Relaxed structures: CoNiGeSi3

In CoNiGeSi3, every Ni atom was replaced by Pd, Ir or Pt. Each began in the structure of CoNiGeSi3, and the atoms and the lattice relaxed within its symmetry.

CoNiGeSi3 (R3m), relaxed in PBEsol (our DFT code):
{"group": "R3m", "cell": {"a": 3.816, "c": 18.833}, "sites": [["Co", "3a", 0, 0, 0.9986], ["Ge", "3a", 0, 0, 0.1231], ["Ni", "3a", 0, 0, 0.5022], ["Si", "3a", 0, 0, 0.3706], ["Si", "3a", 0, 0, 0.6266], ["Si", "3a", 0, 0, 0.879]]}

CoNiGeSi3 (R3m), relaxed in r2SCAN-L (VASP):
{"group": "R3m", "cell": {"a": 3.831, "c": 18.931}, "sites": [["Co", "3a", 0, 0, 0.0015], ["Ge", "3a", 0, 0, 0.877], ["Ni", "3a", 0, 0, 0.4976], ["Si", "3a", 0, 0, 0.1209], ["Si", "3a", 0, 0, 0.3734], ["Si", "3a", 0, 0, 0.6296]]}

CoNiGeSi3 (R3m), relaxed in HSE06 (our DFT code):
{"group": "R3m", "cell": {"a": 3.804, "c": 18.736}, "sites": [["Co", "3a", 0, 0, 0.0015], ["Ge", "3a", 0, 0, 0.8769], ["Ni", "3a", 0, 0, 0.4979], ["Si", "3a", 0, 0, 0.121], ["Si", "3a", 0, 0, 0.3731], ["Si", "3a", 0, 0, 0.6296]]}

CoNiGeSi3 (R3m), relaxed in HSE12+SOC (our DFT code):
{"group": "R3m", "cell": {"a": 3.795, "c": 18.662}, "sites": [["Co", "3a", 0, 0, 0.0014], ["Ge", "3a", 0, 0, 0.8768], ["Ni", "3a", 0, 0, 0.498], ["Si", "3a", 0, 0, 0.1211], ["Si", "3a", 0, 0, 0.373], ["Si", "3a", 0, 0, 0.6297]]}

CoPdGeSi3 (R3m), relaxed in PBEsol (our DFT code):
{"group": "R3m", "cell": {"a": 3.877, "c": 20.073}, "sites": [["Co", "3a", 0, 0, 0.9983], ["Ge", "3a", 0, 0, 0.1147], ["Pd", "3a", 0, 0, 0.5041], ["Si", "3a", 0, 0, 0.367], ["Si", "3a", 0, 0, 0.6293], ["Si", "3a", 0, 0, 0.8866]]}

CoPdGeSi3 (R3m), relaxed in r2SCAN-L (VASP):
{"group": "R3m", "cell": {"a": 3.824, "c": 21.157}, "sites": [["Co", "3a", 0, 0, 0.0019], ["Ge", "3a", 0, 0, 0.8905], ["Pd", "3a", 0, 0, 0.4942], ["Si", "3a", 0, 0, 0.1078], ["Si", "3a", 0, 0, 0.3733], ["Si", "3a", 0, 0, 0.6322]]}

CoPdGeSi3 (R3m), relaxed in HSE12+SOC (our DFT code):
{"group": "R3m", "cell": {"a": 3.805, "c": 20.613}, "sites": [["Co", "3a", 0, 0, 0.9984], ["Ge", "3a", 0, 0, 0.1112], ["Pd", "3a", 0, 0, 0.5045], ["Si", "3a", 0, 0, 0.3684], ["Si", "3a", 0, 0, 0.6272], ["Si", "3a", 0, 0, 0.8904]]}

CoIrGeSi3 (R3m), relaxed in PBEsol (our DFT code):
{"group": "R3m", "cell": {"a": 3.811, "c": 20.515}, "sites": [["Co", "3a", 0, 0, 0.0013], ["Ge", "3a", 0, 0, 0.8882], ["Ir", "3a", 0, 0, 0.4928], ["Si", "3a", 0, 0, 0.1119], ["Si", "3a", 0, 0, 0.3735], ["Si", "3a", 0, 0, 0.6323]]}

CoIrGeSi3 (R3m), relaxed in r2SCAN-L (VASP):
{"group": "R3m", "cell": {"a": 3.795, "c": 21.097}, "sites": [["Co", "3a", 0, 0, 0.9984], ["Ge", "3a", 0, 0, 0.1092], ["Ir", "3a", 0, 0, 0.5096], ["Si", "3a", 0, 0, 0.3666], ["Si", "3a", 0, 0, 0.6257], ["Si", "3a", 0, 0, 0.8904]]}

CoIrGeSi3 (R3m), relaxed in HSE12+SOC (our DFT code):
{"group": "R3m", "cell": {"a": 3.759, "c": 20.792}, "sites": [["Co", "3a", 0, 0, 0.9987], ["Ge", "3a", 0, 0, 0.1097], ["Ir", "3a", 0, 0, 0.5076], ["Si", "3a", 0, 0, 0.3687], ["Si", "3a", 0, 0, 0.6252], ["Si", "3a", 0, 0, 0.8901]]}

CoPtGeSi3 (R3m), relaxed in PBEsol (our DFT code):
{"group": "R3m", "cell": {"a": 3.881, "c": 20.181}, "sites": [["Co", "3a", 0, 0, 0.0016], ["Ge", "3a", 0, 0, 0.886], ["Pt", "3a", 0, 0, 0.4947], ["Si", "3a", 0, 0, 0.1132], ["Si", "3a", 0, 0, 0.3705], ["Si", "3a", 0, 0, 0.6339]]}

CoPtGeSi3 (R3m), relaxed in r2SCAN-L (VASP):
{"group": "R3m", "cell": {"a": 3.86, "c": 20.774}, "sites": [["Co", "3a", 0, 0, 0.0018], ["Ge", "3a", 0, 0, 0.8883], ["Pt", "3a", 0, 0, 0.4931], ["Si", "3a", 0, 0, 0.1105], ["Si", "3a", 0, 0, 0.3717], ["Si", "3a", 0, 0, 0.6345]]}

CoPtGeSi3 (R3m), relaxed in HSE06 (our DFT code):
{"group": "R3m", "cell": {"a": 3.854, "c": 20.315}, "sites": [["Co", "3a", 0, 0, 0.9984], ["Ge", "3a", 0, 0, 0.113], ["Pt", "3a", 0, 0, 0.5056], ["Si", "3a", 0, 0, 0.3663], ["Si", "3a", 0, 0, 0.6289], ["Si", "3a", 0, 0, 0.8879]]}

CoPtGeSi3 (R3m), relaxed in HSE12+SOC (our DFT code):
{"group": "R3m", "cell": {"a": 3.837, "c": 20.304}, "sites": [["Co", "3a", 0, 0, 0.0015], ["Ge", "3a", 0, 0, 0.8872], ["Pt", "3a", 0, 0, 0.4945], ["Si", "3a", 0, 0, 0.1119], ["Si", "3a", 0, 0, 0.3714], ["Si", "3a", 0, 0, 0.6335]]}

CoPdGeSi3 (R3m), held on the lattice of CoNiGeSi3, relaxed in r2SCAN (our DFT code):
{"group": "R3m", "cell": {"a": 3.813, "c": 18.81}, "sites": [["Co", "3a", 0, 0, 0.0015], ["Ge", "3a", 0, 0, 0.8826], ["Pd", "3a", 0, 0, 0.4973], ["Si", "3a", 0, 0, 0.1165], ["Si", "3a", 0, 0, 0.3689], ["Si", "3a", 0, 0, 0.6332]]}

CoPdGeSi3 (R3m), held on the lattice of CoNiGeSi3, relaxed in PBEsol (our DFT code):
{"group": "R3m", "cell": {"a": 3.815, "c": 18.838}, "sites": [["Co", "3a", 0, 0, 0.0015], ["Ge", "3a", 0, 0, 0.8824], ["Pd", "3a", 0, 0, 0.4973], ["Si", "3a", 0, 0, 0.1167], ["Si", "3a", 0, 0, 0.3689], ["Si", "3a", 0, 0, 0.6331]]}

CoPdGeSi3 (R3m), held on the lattice of CoNiGeSi3, relaxed in r2SCAN-L (VASP):
{"group": "R3m", "cell": {"a": 3.831, "c": 18.933}, "sites": [["Co", "3a", 0, 0, 0.9983], ["Ge", "3a", 0, 0, 0.1172], ["Pd", "3a", 0, 0, 0.503], ["Si", "3a", 0, 0, 0.3666], ["Si", "3a", 0, 0, 0.6312], ["Si", "3a", 0, 0, 0.8837]]}

CoPdGeSi3 (R3m), held on the lattice of CoNiGeSi3, relaxed in HSE12+SOC (our DFT code):
{"group": "R3m", "cell": {"a": 3.795, "c": 18.662}, "sites": [["Co", "3a", 0, 0, 0.9984], ["Ge", "3a", 0, 0, 0.1176], ["Pd", "3a", 0, 0, 0.5026], ["Si", "3a", 0, 0, 0.3666], ["Si", "3a", 0, 0, 0.6314], ["Si", "3a", 0, 0, 0.8833]]}
